Relaxed structures: Al7NAs6

One point defect at a time was put into Al7NAs6: Al vacancy (site 3 of 3); As interstitial. The perfect cell has 42 atoms. Its lattice was held, and the atoms relaxed.

Al7NAs6 (R3), relaxed in PBEsol (VASP):
{"group": "R3", "cell": {"a": 10.22, "c": 9.503}, "sites": [["Al", "3a", 0, 0, 0.0423], ["Al", "9b", 0.052, 0.8156, 0.6722], ["Al", "9b", 0.1721, 0.4693, 0.9813], ["As", "9b", 0.0554, 0.8148, 0.9293], ["As", "9b", 0.1442, 0.424, 0.237], ["N", "3a", 0, 0, 0.2481]]}

A neutral Al vacancy (site 3 of 3) in Al7NAs6 (R3), 42-atom cell, spin-polarized, relaxed in r2SCAN (VASP):
41
Lattice="0 0 -9.4953 5.1091 -8.8492 0 -5.1091 -8.8492 0" pbc="T T T"
Al 1.546 -10.134 -9.474
Al -1.177 -7.345 -9.317
Al 1.88 -6.291 -9.267
Al -0.618 -4.173 -9.311
As -3.597 -7.228 -8.859
As 0.668 -2.133 -8.83
N 0.032 -5.931 -8.671
As -1.512 -13.467 -8.595
As 2.208 -12.31 -8.602
As -0.667 -9.661 -8.58
As 2.996 -8.389 -8.647
Al 0.088 -5.967 -6.71
Al -3.688 -7.195 -6.428
Al 0.592 -1.982 -6.402
Al -1.23 -13.181 -6.167
Al 1.842 -12.089 -6.173
Al -0.588 -10.007 -6.148
As -2.146 -5.434 -5.661
As 0.918 -8.128 -5.634
As 1.45 -4.187 -5.648
N -0.003 -11.784 -5.527
As 3.45 -10.296 -5.49
As -0.748 -15.533 -5.426
As -2.903 -9.275 -5.438
Al -0.008 -11.792 -3.568
Al 0.692 -8.036 -3.21
Al -2.152 -5.461 -3.226
Al 1.462 -4.278 -3.202
Al -0.693 -15.985 -3.002
Al 3.869 -10.268 -3.032
Al -3.289 -9.172 -3.003
As 0.647 -13.953 -2.545
As -2.191 -11.315 -2.492
As 1.499 -10.183 -2.429
N 5.087 -8.862 -2.381
As -1.508 -7.584 -2.26
As -0.711 -3.759 -2.273
As 2.188 -6.399 -2.224
Al 5.05 -8.863 -0.41
Al 0.667 -13.915 -0.073
Al -2.144 -11.331 -0.049

A neutral Al vacancy (site 3 of 3) in Al7NAs6 (R3), 42-atom cell, spin-polarized, relaxed in PBEsol (VASP) (doubtful):
41
Lattice="0 0 -9.5025 5.1102 -8.8511 0 -5.1102 -8.8511 0" pbc="T T T"
Al 1.568 -10.123 -9.451
Al -1.168 -7.334 -9.315
Al 1.875 -6.28 -9.269
Al -0.612 -4.172 -9.303
As -3.598 -7.229 -8.865
As 0.658 -2.11 -8.832
N 0.036 -5.925 -8.673
As -1.514 -13.458 -8.595
As 2.212 -12.317 -8.594
As -0.656 -9.648 -8.561
As 3.003 -8.352 -8.571
Al 0.097 -5.977 -6.712
Al -3.782 -7.174 -6.423
Al 0.579 -1.951 -6.391
Al 1.858 -12.087 -6.154
Al -1.206 -13.223 -6.147
Al -0.568 -10.017 -6.127
As 1.052 -8.152 -5.683
As -2.152 -5.451 -5.672
As 1.453 -4.174 -5.656
As -0.956 -15.684 -5.55
N 0.01 -11.797 -5.518
As 3.417 -10.218 -5.507
As -2.891 -9.239 -5.434
Al 0.002 -11.804 -3.562
Al 0.698 -8.048 -3.237
Al -2.149 -5.465 -3.23
Al 1.472 -4.295 -3.199
Al -0.688 -16.006 -3.092
Al 3.891 -10.282 -3.047
Al -3.296 -9.165 -2.997
As 0.635 -13.978 -2.568
As -2.186 -11.311 -2.496
As 1.523 -10.186 -2.42
N 5.083 -8.862 -2.392
As -1.498 -7.594 -2.253
As -0.705 -3.764 -2.257
As 2.216 -6.428 -2.229
Al 5.032 -8.842 -0.423
Al 0.661 -13.916 -0.097
Al -2.145 -11.316 -0.046

A neutral As interstitial in Al7NAs6 (R3), 42-atom cell, spin-polarized, relaxed in r2SCAN (VASP):
43
Lattice="0 0 -9.4953 5.1091 -8.8492 0 -5.1091 -8.8492 0" pbc="T T T"
Al -1.177 -7.312 -9.326
Al 1.875 -6.185 -9.311
Al -0.738 -4.271 -9.288
As -3.531 -6.969 -8.823
As -1.613 -13.3 -8.664
N 0.03 -5.95 -8.675
As 2.122 -12.245 -8.563
As -0.828 -9.639 -8.621
As 2.572 -8.405 -8.48
As 0.585 -2.413 -8.501
Al 0.022 -5.908 -6.718
Al -3.617 -7.178 -6.424
Al -1.21 -13.162 -6.231
Al -0.591 -10.045 -6.225
Al 1.852 -12.117 -6.143
Al 2.926 -8.401 -6.125
Al 0.625 -2.17 -6.119
N 0.012 -11.777 -5.559
As -2.854 -9.324 -5.634
As 0.615 -8.016 -5.576
As -2.148 -5.403 -5.645
As 1.539 -4.33 -5.568
As -0.672 -15.47 -5.537
As 3.566 -10.536 -5.233
Al 0.024 -11.769 -3.6
Al -3.109 -9.161 -3.278
Al 0.71 -7.988 -3.154
Al -2.084 -5.392 -3.206
Al -0.511 -15.855 -3.149
Al 1.535 -4.348 -3.143
Al 4.001 -10.178 -2.774
N -4.875 -8.695 -2.72
As -2.167 -11.31 -2.594
As 0.729 -13.855 -2.522
As 1.522 -10.151 -2.479
As -1.483 -7.542 -2.27
As 2.329 -6.445 -2.221
As -0.617 -3.752 -2.206
Al -4.162 -8.665 -0.905
Al -2.366 -11.135 -0.178
Al 0.579 -13.765 -0.097
Al 1.31 -10.197 -0.055
As 4.162 -9.788 -0.132

A neutral As interstitial in Al7NAs6 (R3), 42-atom cell, spin-polarized, relaxed in PBEsol (VASP):
43
Lattice="0 0 -9.5025 5.1102 -8.8511 0 -5.1102 -8.8511 0" pbc="T T T"
Al -1.185 -7.307 -9.324
Al 1.871 -6.181 -9.303
Al -0.755 -4.287 -9.29
As -3.548 -6.95 -8.841
As -1.636 -13.268 -8.667
N 0.029 -5.956 -8.684
As 2.121 -12.241 -8.565
As -0.837 -9.629 -8.628
As 2.564 -8.414 -8.474
As 0.586 -2.441 -8.489
Al 0.023 -5.897 -6.738
Al -3.621 -7.173 -6.439
Al -1.2 -13.15 -6.232
Al -0.561 -10.05 -6.239
Al 1.853 -12.117 -6.143
Al 2.926 -8.4 -6.108
Al 0.621 -2.187 -6.101
As -2.839 -9.33 -5.685
As -2.142 -5.402 -5.653
N 0.021 -11.774 -5.568
As 0.603 -8.002 -5.577
As 1.551 -4.348 -5.566
As -0.67 -15.463 -5.53
As 3.561 -10.544 -5.216
Al 0.023 -11.768 -3.617
Al -3.113 -9.151 -3.332
Al -2.075 -5.389 -3.207
Al -0.501 -15.869 -3.135
Al 0.706 -7.986 -3.147
Al 1.546 -4.371 -3.136
Al 4.026 -10.175 -2.775
N -4.86 -8.709 -2.712
As -2.175 -11.301 -2.623
As 0.729 -13.85 -2.532
As 1.543 -10.161 -2.499
As -1.503 -7.555 -2.259
As 2.347 -6.462 -2.199
As -0.606 -3.744 -2.195
Al -4.136 -8.706 -0.891
Al -2.39 -11.109 -0.203
Al 0.555 -13.742 -0.108
Al 1.296 -10.201 -0.074
As 4.14 -9.835 -0.131
